Relaxed structures: SnGeSeTe

In SnGeSeTe, every Ge atom was replaced by Zn, Cd or Pb. Each began in the structure of SnGeSeTe, and the atoms and the lattice relaxed within its symmetry.

SnGeSeTe (Pmn21), relaxed in rVV10 (our DFT code):
{"group": "Pmn2_1", "cell": {"a": 4.253, "b": 11.955, "c": 4.614}, "sites": [["Ge", "2a", 0, 0.622, 0.0981], ["Se", "2a", 0, 0.8935, 0.4916], ["Sn", "2a", 0, 0.1249, 0.4061], ["Te", "2a", 0, 0.3901, 0.0042]]}

SnGeSeTe (Pmn21), relaxed in r2SCAN+rVV10 (our DFT code):
{"group": "Pmn2_1", "cell": {"a": 4.109, "b": 11.677, "c": 4.635}, "sites": [["Ge", "2a", 0, 0.6237, 0.0936], ["Se", "2a", 0, 0.8981, 0.509], ["Sn", "2a", 0, 0.1287, 0.4074], ["Te", "2a", 0, 0.3922, 0.99]]}

SnZnSeTe (Pmn21), relaxed in r2SCAN+rVV10 (our DFT code):
{"group": "Pmn2_1", "cell": {"a": 4.18, "b": 12.671, "c": 4.519}, "sites": [["Se", "2a", 0, 0.9028, 0.5298], ["Sn", "2a", 0, 0.1147, 0.615], ["Te", "2a", 0, 0.3649, 0.0904], ["Zn", "2a", 0, 0.532, 0.7647]]}

SnCdSeTe (Pmn21), relaxed in rVV10 (our DFT code):
{"group": "Pmn2_1", "cell": {"a": 4.328, "b": 12.306, "c": 4.333}, "sites": [["Cd", "2a", 0, 0.6329, 0.2491], ["Se", "2a", 0, 0.8719, 0.2592], ["Sn", "2a", 0, 0.1224, 0.2403], ["Te", "2a", 0, 0.379, 0.2513]]}

SnCdSeTe (Pmn21), relaxed in r2SCAN+rVV10 (our DFT code):
{"group": "Pmn2_1", "cell": {"a": 4.241, "b": 12.051, "c": 4.26}, "sites": [["Cd", "2a", 0, 0.6337, 0.2487], ["Se", "2a", 0, 0.8711, 0.265], ["Sn", "2a", 0, 0.1234, 0.2343], ["Te", "2a", 0, 0.3794, 0.2521]]}

SnCdSeTe (Pmn21), relaxed in LDA (CP2K):
{"group": "Pmn2_1", "cell": {"a": 4.178, "b": 11.959, "c": 4.176}, "sites": [["Cd", "2a", 0, 0.6345, 0.2499], ["Se", "2a", 0, 0.8745, 0.251], ["Sn", "2a", 0, 0.1226, 0.2492], ["Te", "2a", 0, 0.3783, 0.2499]]}

SnPbSeTe (Pmn21), relaxed in rVV10 (our DFT code):
{"group": "Pmn2_1", "cell": {"a": 4.488, "b": 12.348, "c": 4.691}, "sites": [["Pb", "2a", 0, 0.6385, 0.0998], ["Se", "2a", 0, 0.8946, 0.4738], ["Sn", "2a", 0, 0.1182, 0.3632], ["Te", "2a", 0, 0.3867, 0.0633]]}

SnCdSeTe (Pmn21), held on the lattice of SnGeSeTe, relaxed in rVV10 (our DFT code):
{"group": "Pmn2_1", "cell": {"a": 4.256, "b": 12.021, "c": 4.61}, "sites": [["Cd", "2a", 0, 0.4932, 0.3561], ["Se", "2a", 0, 0.8952, 0.4327], ["Sn", "2a", 0, 0.1206, 0.3534], ["Te", "2a", 0, 0.3444, 0.8579]]}

SnCdSeTe (Pmn21), held on the lattice of SnGeSeTe, relaxed in r2SCAN+rVV10 (our DFT code):
{"group": "Pmn2_1", "cell": {"a": 4.11, "b": 11.724, "c": 4.64}, "sites": [["Cd", "2a", 0, 0.4873, 0.36], ["Se", "2a", 0, 0.9001, 0.4378], ["Sn", "2a", 0, 0.1242, 0.3403], ["Te", "2a", 0, 0.346, 0.8619]]}

SnCdSeTe (Pmn21), held on the lattice of SnGeSeTe, relaxed in LDA (CP2K):
{"group": "Pmn2_1", "cell": {"a": 4.11, "b": 11.503, "c": 4.403}, "sites": [["Cd", "2a", 0, 0.4943, 0.3612], ["Se", "2a", 0, 0.8935, 0.4198], ["Sn", "2a", 0, 0.1215, 0.3562], ["Te", "2a", 0, 0.3397, 0.8628]]}
